Relaxed structures: Pd2In3

In Pd2In3, every In atom was replaced by Mg, Al or Pb. Each began in the structure of Pd2In3, and the atoms and the lattice relaxed within its symmetry.

Pd2In3 (P-3m1), relaxed in PBEsol (VASP):
{"group": "P-3m1", "cell": {"a": 4.529, "c": 5.527}, "sites": [["In", "1a", 0, 0, 0], ["In", "2d", "1/3", "2/3", 0.6441], ["Pd", "2d", "1/3", "2/3", 0.148]]}

Pd2In3 (P-3m1), relaxed in PBE (SIESTA):
{"group": "P-3m1", "cell": {"a": 4.643, "c": 5.642}, "sites": [["In", "1a", 0, 0, 0], ["In", "2d", "1/3", "2/3", 0.6425], ["Pd", "2d", "1/3", "2/3", 0.1469]]}

Pd2Pb3 (P-3m1), unstable to distortion according to a learned potential, relaxed in PBE (SIESTA):
{"group": "P-3m1", "cell": {"a": 4.807, "c": 6.224}, "sites": [["Pb", "1a", 0, 0, 0], ["Pb", "2d", "1/3", "2/3", 0.6564], ["Pd", "2d", "1/3", "2/3", 0.1659]]}

Pd2Mg3 (P-3m1), held on the lattice of Pd2In3, relaxed in PBEsol (VASP):
{"group": "P-3m1", "cell": {"a": 4.529, "c": 5.527}, "sites": [["Mg", "1a", 0, 0, 0], ["Mg", "2d", "1/3", "2/3", 0.6535], ["Pd", "2d", "1/3", "2/3", 0.1443]]}
